Tetragonal TiRuPtAl from first principles

This crystal was modelled from TiCoPtAl (I-4m2) by replacing Co by Ru.

Method
Structure relaxed by r2SCAN in our DFT code. Also run on that structure: RPA@r2SCAN (VASP). Relaxed separately: the hybrid HSE06 (our DFT code) and PBEsol (our DFT code).

Computing times, on virtual CPUs of a shared AMD EPYC server
Method | k-points | One run
r2SCAN (our DFT code) | 13×13×13 | 64 s on 1 CPU
r2SCAN (VASP) | 13×13×13 | not given
PBEsol (our DFT code) | 13×13×13 | 30 s on 1 CPU
r2SCAN+rVV10 (our DFT code) | 13×13×13 | 29 s on 1 CPU
HSE06 (our DFT code) | 11×11×11 | 31 s on 8 CPUs
RPA@r2SCAN (VASP) | n/a | not given
One run is the wall time to compute the 4-atom cell from scratch, at fixed geometry with those k-points, plus any analysis of its bands, orbitals and charges, which differs between methods. The RPA's time for a cell covers about twenty starts of its program, on the primitive cell and several k-meshes, which count as one run.

The RPA's numerical error is about 5 meV per atom in a crystal with a clear gap and 15 in one without, or at times three times that, so it doesn't resolve smaller differences. HSE06 tends to make a metal's bands too wide and its moments too large, so a GGA is often nearer to measurement. The density of states is a broadened average over interpolated bands, and can be 20% or more from the value at the Fermi level itself.

Structure
The crystal is tetragonal (I-4m2). Its primitive cell in JSON:
{"lattice_angstrom": [[-2.0675, 2.0675, 3.359], [2.0675, -2.0675, 3.359], [2.0675, 2.0675, -3.359]], "species": ["Al", "Ti", "Ru", "Pt"], "fractional": [[0.5, 0.5, 0.0], [0.0, 0.0, 0.0], [0.25, 0.75, 0.5], [0.75, 0.25, 0.5]]}

Properties
Formation energy (eV/atom): r2SCAN gives −0.987, HSE06 gives −1.114, PBEsol gives −0.901, RPA@r2SCAN gives −0.915
Volume per atom (Å³): r2SCAN gives 14.36, HSE06 gives 14.21, PBEsol gives 14.18
Bulk modulus (GPa): PBEsol gives 224
Density of states at E_F (states/eV per atom): r2SCAN gives 0.25, HSE06 gives 0.20, PBEsol gives 0.27
Shear modulus (GPa): PBEsol gives 106
Debye temperature from elasticity (K): PBEsol gives 428
Highest phonon at Γ (cm⁻¹): HSE06 gives 335, PBEsol gives 329

It has no band gap in r2SCAN, and the states at the Fermi level are mainly Ti d and Ru d. It has none in HSE06 either.

Stability
At 0 K, PBEsol finds no imaginary vibration at the zone centre. The machine-learned potential SevenNet-0 relaxes the crystal into a higher symmetry, or very nearly so.